Monoclinic Ag2AsO3F from first principles

The starting structure is that of Ag2PO3F (C2/c), with P replaced by As.

Structure relaxed by PBEsol in a DFT program. Also run on that structure: r2SCAN. Relaxed separately: the machine-learned potential SevenNet-0.

Computing times, on virtual CPUs of a shared Intel Xeon (Granite Rapids) server
Method | k-points | One run
PBEsol | 5×5×2 | 2.8 min on 2 CPUs
r2SCAN | 5×5×2 | 1.7 min on 2 CPUs
SevenNet-0 | n/a | 1.8 s on 1 CPU
One run is the wall time to compute the 28-atom cell from scratch, at fixed geometry with those k-points, plus any analysis of its bands, orbitals and charges, which differs between methods.

Property | Method and value
Band gap (eV) | PBEsol gives 0.04, r2SCAN gives 0.43
Formation energy (eV/atom) | PBEsol gives −0.876, SevenNet-0 gives −0.913
Volume per atom (Å³) | PBEsol gives 13.99, SevenNet-0 gives 15.22
Bulk modulus (GPa) | PBEsol gives 47
Shear modulus (GPa) | PBEsol gives 8
Highest TO phonon at Γ (cm⁻¹) | PBEsol gives 788, SevenNet-0 gives 757

The PBEsol gap is so narrow that the bands may be crossed or inverted.

At 0 K, PBEsol finds no imaginary vibration at the zone centre, though SevenNet-0 finds almost no stiffness against one strain.

The crystal is monoclinic, C2/c (No. 15), with a = 9.767 Å, b = 5.354 Å, c = 15.059 Å, β = 95.6°. Its sites are O 8f (0.307, 0.180, 0.3063), 8f (0.072, 0.228, 0.1248), 8f (0.358, 0.330, 0.1132); F 8f (0.154, 0.582, 0.0162); As 8f (0.199, 0.442, 0.1203); Ag 8f (0.111, 0.428, 0.3194), 4e (0, 0.062, 3/4), 4a (0, 0, 0). As has 1 F at 1.75 and 3 O at 1.69 Å.